RuCoIrSi6 (Imm2)

This crystal was built from RuCoNiSi6 (Imm2; itself made from CoSi2 by substitution) by replacing Ni by Ir.

How was it computed?
Structure relaxed by PBE in the program VASP. Relaxed separately: the machine-learned potential PET-OMat-S.

Computing times, on virtual CPUs of a shared server
Method | k-points | One run
PBE (VASP) | 9×9×9 | 2.8 min on 4 CPUs
LAK (VASP) | 9×9×9 | 8.5 min on 8 CPUs
PET-OMat-S | n/a | 1 s on 1 CPU
One run is the wall time to compute the 9-atom cell from scratch, at fixed geometry with those k-points, plus any analysis of its bands, orbitals and charges, which differs between methods.

A machine-learned potential finds that this structure, once disturbed, distorts and gains at least 16 meV per atom. The density of states is a broadened average over interpolated bands, and can be 20% or more from the value at the Fermi level itself. The properties listed below are for a state with no moment on Co.

Where are the atoms?
Orthorhombic, Imm2 (No. 44), with a = 3.810 Å, b = 6.113 Å, c = 11.045 Å
Si 4d (0, 0.295, 0.4987), 4d (0, 0.228, 0.1660), 4d (0, 0.234, 0.8350)
Co 2a (0, 0, 0.9996)
Ir 2a (0, 0, 0.6480)
Ru 2a (0, 0, 0.3528)

What does the calculation predict?
Formation energy (eV/atom): PBE gives −0.430, PET-OMat-S gives −0.428
Volume per atom (Å³): PBE gives 14.29, PET-OMat-S gives 14.28
Bulk modulus (GPa): PET-OMat-S gives 168
Density of states at E_F (states/eV per atom): PBE gives 0.35

It has no band gap in PBE.

What is known of its stability?
At 0 K, PET-OMat-S finds it unstable, with imaginary vibration in a supercell of 72 atoms (down to 98i cm⁻¹).